Relaxed structures: TaNb6WC4

Biaxial strain was applied to TaNb6WC4 in the (0001) plane. Positive strain is tensile. The atoms and the rest of the lattice relaxed, so that the only stress is the imposed one.

TaNb6WC4 (P3m1), -1% biaxial strain in the (0001) plane, relaxed in r2SCAN:
{"group": "P3m1", "cell": {"a": 3.09, "c": 19.815}, "sites": [["C", "1b", "1/3", "2/3", 0.0012], ["C", "1b", "1/3", "2/3", 0.255], ["C", "1b", "1/3", "2/3", 0.4948], ["C", "1b", "1/3", "2/3", 0.7478], ["Nb", "1a", 0, 0, 0.191], ["Nb", "1a", 0, 0, 0.6842], ["Nb", "1a", 0, 0, 0.9376], ["Nb", "1c", "2/3", "1/3", 0.0647], ["Nb", "1c", "2/3", "1/3", 0.5583], ["Nb", "1c", "2/3", "1/3", 0.8112], ["Ta", "1c", "2/3", "1/3", 0.3177], ["W", "1a", 0, 0, 0.4364]]}

TaNb6WC4 (P3m1), -1% biaxial strain in the (0001) plane, relaxed in PBEsol:
{"group": "P3m1", "cell": {"a": 3.07, "c": 19.701}, "sites": [["C", "1b", "1/3", "2/3", 0.001], ["C", "1b", "1/3", "2/3", 0.2544], ["C", "1b", "1/3", "2/3", 0.4953], ["C", "1b", "1/3", "2/3", 0.748], ["Nb", "1a", 0, 0, 0.1908], ["Nb", "1a", 0, 0, 0.6845], ["Nb", "1a", 0, 0, 0.9377], ["Nb", "1c", "2/3", "1/3", 0.0644], ["Nb", "1c", "2/3", "1/3", 0.5585], ["Nb", "1c", "2/3", "1/3", 0.8112], ["Ta", "1c", "2/3", "1/3", 0.3175], ["W", "1a", 0, 0, 0.4367]]}

TaNb6WC4 (P3m1), -1% biaxial strain in the (0001) plane, relaxed in HSE06:
{"group": "P3m1", "cell": {"a": 3.076, "c": 19.735}, "sites": [["C", "1b", "1/3", "2/3", 0.001], ["C", "1b", "1/3", "2/3", 0.2545], ["C", "1b", "1/3", "2/3", 0.4954], ["C", "1b", "1/3", "2/3", 0.7479], ["Nb", "1a", 0, 0, 0.191], ["Nb", "1a", 0, 0, 0.6846], ["Nb", "1a", 0, 0, 0.9378], ["Nb", "1c", "2/3", "1/3", 0.0642], ["Nb", "1c", "2/3", "1/3", 0.5582], ["Nb", "1c", "2/3", "1/3", 0.8109], ["Ta", "1c", "2/3", "1/3", 0.3174], ["W", "1a", 0, 0, 0.4372]]}

TaNb6WC4 (P3m1), -0.5% biaxial strain in the (0001) plane, relaxed in r2SCAN:
{"group": "P3m1", "cell": {"a": 3.106, "c": 19.759}, "sites": [["C", "1b", "1/3", "2/3", 0.0012], ["C", "1b", "1/3", "2/3", 0.2551], ["C", "1b", "1/3", "2/3", 0.4948], ["C", "1b", "1/3", "2/3", 0.7478], ["Nb", "1a", 0, 0, 0.1911], ["Nb", "1a", 0, 0, 0.6843], ["Nb", "1a", 0, 0, 0.9377], ["Nb", "1c", "2/3", "1/3", 0.0647], ["Nb", "1c", "2/3", "1/3", 0.5581], ["Nb", "1c", "2/3", "1/3", 0.8111], ["Ta", "1c", "2/3", "1/3", 0.3177], ["W", "1a", 0, 0, 0.4365]]}

TaNb6WC4 (P3m1), -0.5% biaxial strain in the (0001) plane, relaxed in PBEsol:
{"group": "P3m1", "cell": {"a": 3.085, "c": 19.644}, "sites": [["C", "1b", "1/3", "2/3", 0.001], ["C", "1b", "1/3", "2/3", 0.2545], ["C", "1b", "1/3", "2/3", 0.4953], ["C", "1b", "1/3", "2/3", 0.7479], ["Nb", "1a", 0, 0, 0.1909], ["Nb", "1a", 0, 0, 0.6846], ["Nb", "1a", 0, 0, 0.9377], ["Nb", "1c", "2/3", "1/3", 0.0644], ["Nb", "1c", "2/3", "1/3", 0.5584], ["Nb", "1c", "2/3", "1/3", 0.8111], ["Ta", "1c", "2/3", "1/3", 0.3174], ["W", "1a", 0, 0, 0.4368]]}

TaNb6WC4 (P3m1), -0.5% biaxial strain in the (0001) plane, relaxed in HSE06:
{"group": "P3m1", "cell": {"a": 3.092, "c": 19.676}, "sites": [["C", "1b", "1/3", "2/3", 0.001], ["C", "1b", "1/3", "2/3", 0.2546], ["C", "1b", "1/3", "2/3", 0.4953], ["C", "1b", "1/3", "2/3", 0.7478], ["Nb", "1a", 0, 0, 0.1912], ["Nb", "1a", 0, 0, 0.6846], ["Nb", "1a", 0, 0, 0.9379], ["Nb", "1c", "2/3", "1/3", 0.0642], ["Nb", "1c", "2/3", "1/3", 0.558], ["Nb", "1c", "2/3", "1/3", 0.8108], ["Ta", "1c", "2/3", "1/3", 0.3175], ["W", "1a", 0, 0, 0.4373]]}

TaNb6WC4 (P3m1), +0.5% biaxial strain in the (0001) plane, relaxed in r2SCAN:
{"group": "P3m1", "cell": {"a": 3.137, "c": 19.644}, "sites": [["C", "1b", "1/3", "2/3", 0.0012], ["C", "1b", "1/3", "2/3", 0.2552], ["C", "1b", "1/3", "2/3", 0.4947], ["C", "1b", "1/3", "2/3", 0.7477], ["Nb", "1a", 0, 0, 0.1913], ["Nb", "1a", 0, 0, 0.6844], ["Nb", "1a", 0, 0, 0.9378], ["Nb", "1c", "2/3", "1/3", 0.0646], ["Nb", "1c", "2/3", "1/3", 0.5578], ["Nb", "1c", "2/3", "1/3", 0.8109], ["Ta", "1c", "2/3", "1/3", 0.3176], ["W", "1a", 0, 0, 0.4368]]}

TaNb6WC4 (P3m1), +0.5% biaxial strain in the (0001) plane, relaxed in PBEsol:
{"group": "P3m1", "cell": {"a": 3.116, "c": 19.53}, "sites": [["C", "1b", "1/3", "2/3", 0.0011], ["C", "1b", "1/3", "2/3", 0.2546], ["C", "1b", "1/3", "2/3", 0.4952], ["C", "1b", "1/3", "2/3", 0.7479], ["Nb", "1a", 0, 0, 0.1911], ["Nb", "1a", 0, 0, 0.6847], ["Nb", "1a", 0, 0, 0.9379], ["Nb", "1c", "2/3", "1/3", 0.0643], ["Nb", "1c", "2/3", "1/3", 0.5581], ["Nb", "1c", "2/3", "1/3", 0.8109], ["Ta", "1c", "2/3", "1/3", 0.3173], ["W", "1a", 0, 0, 0.437]]}

TaNb6WC4 (P3m1), +0.5% biaxial strain in the (0001) plane, relaxed in HSE06:
{"group": "P3m1", "cell": {"a": 3.123, "c": 19.558}, "sites": [["C", "1b", "1/3", "2/3", 0.0011], ["C", "1b", "1/3", "2/3", 0.2548], ["C", "1b", "1/3", "2/3", 0.4952], ["C", "1b", "1/3", "2/3", 0.7477], ["Nb", "1a", 0, 0, 0.1914], ["Nb", "1a", 0, 0, 0.6846], ["Nb", "1a", 0, 0, 0.938], ["Nb", "1c", "2/3", "1/3", 0.0641], ["Nb", "1c", "2/3", "1/3", 0.5576], ["Nb", "1c", "2/3", "1/3", 0.8106], ["Ta", "1c", "2/3", "1/3", 0.3174], ["W", "1a", 0, 0, 0.4375]]}

TaNb6WC4 (P3m1), +1% biaxial strain in the (0001) plane, relaxed in r2SCAN:
{"group": "P3m1", "cell": {"a": 3.153, "c": 19.586}, "sites": [["C", "1b", "1/3", "2/3", 0.0012], ["C", "1b", "1/3", "2/3", 0.2553], ["C", "1b", "1/3", "2/3", 0.4947], ["C", "1b", "1/3", "2/3", 0.7477], ["Nb", "1a", 0, 0, 0.1914], ["Nb", "1a", 0, 0, 0.6844], ["Nb", "1a", 0, 0, 0.9379], ["Nb", "1c", "2/3", "1/3", 0.0645], ["Nb", "1c", "2/3", "1/3", 0.5577], ["Nb", "1c", "2/3", "1/3", 0.8108], ["Ta", "1c", "2/3", "1/3", 0.3176], ["W", "1a", 0, 0, 0.4369]]}

TaNb6WC4 (P3m1), +1% biaxial strain in the (0001) plane, relaxed in PBEsol:
{"group": "P3m1", "cell": {"a": 3.132, "c": 19.47}, "sites": [["C", "1b", "1/3", "2/3", 0.0011], ["C", "1b", "1/3", "2/3", 0.2546], ["C", "1b", "1/3", "2/3", 0.4952], ["C", "1b", "1/3", "2/3", 0.7479], ["Nb", "1a", 0, 0, 0.1912], ["Nb", "1a", 0, 0, 0.6848], ["Nb", "1a", 0, 0, 0.938], ["Nb", "1c", "2/3", "1/3", 0.0642], ["Nb", "1c", "2/3", "1/3", 0.5579], ["Nb", "1c", "2/3", "1/3", 0.8108], ["Ta", "1c", "2/3", "1/3", 0.3172], ["W", "1a", 0, 0, 0.4371]]}

TaNb6WC4 (P3m1), +1% biaxial strain in the (0001) plane, relaxed in HSE06:
{"group": "P3m1", "cell": {"a": 3.138, "c": 19.5}, "sites": [["C", "1b", "1/3", "2/3", 0.0011], ["C", "1b", "1/3", "2/3", 0.2548], ["C", "1b", "1/3", "2/3", 0.4951], ["C", "1b", "1/3", "2/3", 0.7477], ["Nb", "1a", 0, 0, 0.1915], ["Nb", "1a", 0, 0, 0.6847], ["Nb", "1a", 0, 0, 0.938], ["Nb", "1c", "2/3", "1/3", 0.0641], ["Nb", "1c", "2/3", "1/3", 0.5575], ["Nb", "1c", "2/3", "1/3", 0.8105], ["Ta", "1c", "2/3", "1/3", 0.3174], ["W", "1a", 0, 0, 0.4376]]}

TaNb6WC4 (P3m1), +1% biaxial strain in the (0001) plane, other dimensions held, relaxed in r2SCAN:
{"group": "P3m1", "cell": {"a": 3.153, "c": 19.701}, "sites": [["C", "1b", "1/3", "2/3", 0.0012], ["C", "1b", "1/3", "2/3", 0.2554], ["C", "1b", "1/3", "2/3", 0.4946], ["C", "1b", "1/3", "2/3", 0.7477], ["Nb", "1a", 0, 0, 0.1916], ["Nb", "1a", 0, 0, 0.6845], ["Nb", "1a", 0, 0, 0.938], ["Nb", "1c", "2/3", "1/3", 0.0644], ["Nb", "1c", "2/3", "1/3", 0.5575], ["Nb", "1c", "2/3", "1/3", 0.8107], ["Ta", "1c", "2/3", "1/3", 0.3175], ["W", "1a", 0, 0, 0.4369]]}

TaNb6WC4 (P3m1), +1% biaxial strain in the (0001) plane, other dimensions held, relaxed in PBEsol:
{"group": "P3m1", "cell": {"a": 3.132, "c": 19.587}, "sites": [["C", "1b", "1/3", "2/3", 0.0011], ["C", "1b", "1/3", "2/3", 0.2548], ["C", "1b", "1/3", "2/3", 0.4951], ["C", "1b", "1/3", "2/3", 0.7478], ["Nb", "1a", 0, 0, 0.1914], ["Nb", "1a", 0, 0, 0.6848], ["Nb", "1a", 0, 0, 0.9381], ["Nb", "1c", "2/3", "1/3", 0.0641], ["Nb", "1c", "2/3", "1/3", 0.5577], ["Nb", "1c", "2/3", "1/3", 0.8106], ["Ta", "1c", "2/3", "1/3", 0.3172], ["W", "1a", 0, 0, 0.4372]]}

TaNb6WC4 (P3m1), +1% biaxial strain in the (0001) plane, other dimensions held, relaxed in HSE06:
{"group": "P3m1", "cell": {"a": 3.138, "c": 19.618}, "sites": [["C", "1b", "1/3", "2/3", 0.0011], ["C", "1b", "1/3", "2/3", 0.2549], ["C", "1b", "1/3", "2/3", 0.495], ["C", "1b", "1/3", "2/3", 0.7476], ["Nb", "1a", 0, 0, 0.1917], ["Nb", "1a", 0, 0, 0.6848], ["Nb", "1a", 0, 0, 0.9382], ["Nb", "1c", "2/3", "1/3", 0.064], ["Nb", "1c", "2/3", "1/3", 0.5573], ["Nb", "1c", "2/3", "1/3", 0.8104], ["Ta", "1c", "2/3", "1/3", 0.3174], ["W", "1a", 0, 0, 0.4376]]}
